GaNbTe2 (P-3m1)

This crystal was modelled from ScNbTe2 (P-3m1; itself made from ZrTe by substitution) by replacing Sc by Ga.

Structure relaxed by PBE in the program GPAW. Relaxed separately: the machine-learned potential PET-OMAD-S.

Computing times, on virtual CPUs of a shared server
Method | k-points | One run
PBE (GPAW) | 12×12×5 | 1.7 min on 2 CPUs
PET-OMAD-S | n/a | under 1 s on 1 CPU
One run is the wall time to compute the 4-atom cell from scratch, at fixed geometry with those k-points, plus any analysis of its bands, orbitals and charges, which differs between methods.

A machine-learned potential finds that this structure, once disturbed, distorts and gains at least 142 meV per atom. The density of states is a broadened average over interpolated bands, and can be 20% or more from the value at the Fermi level itself. The Fermi velocity is from interpolated bands, which at times puts it 10 to 20% too low.

The crystal is trigonal (P-3m1). Its primitive cell in JSON:
{"lattice_angstrom": [[3.716, 0.0, 0.0], [-1.858, 3.2181, 0.0], [0.0, 0.0, 8.4269]], "species": ["Ga", "Nb", "Te", "Te"], "fractional": [[0.0, 0.0, 0.5], [0.0, 0.0, 0.0], [0.3333, 0.6667, 0.2177], [0.6667, 0.3333, 0.7823]]}

Property | Method and value
Formation energy (eV/atom) | PBE gives −0.233, PET-OMAD-S gives −0.200
Volume per atom (Å³) | PBE gives 25.19, PET-OMAD-S gives 24.23
Bulk modulus (GPa) | PET-OMAD-S gives 42
Density of states at E_F (states/eV per atom) | PBE gives 0.36
Mean Fermi velocity (10⁵ m/s) | PBE gives 3.6

It has no band gap in PBE, and the states at the Fermi level are mainly Nb d.

At 0 K, PET-OMAD-S finds it unstable, with imaginary vibration in a supercell of 16 atoms (down to 92i cm⁻¹).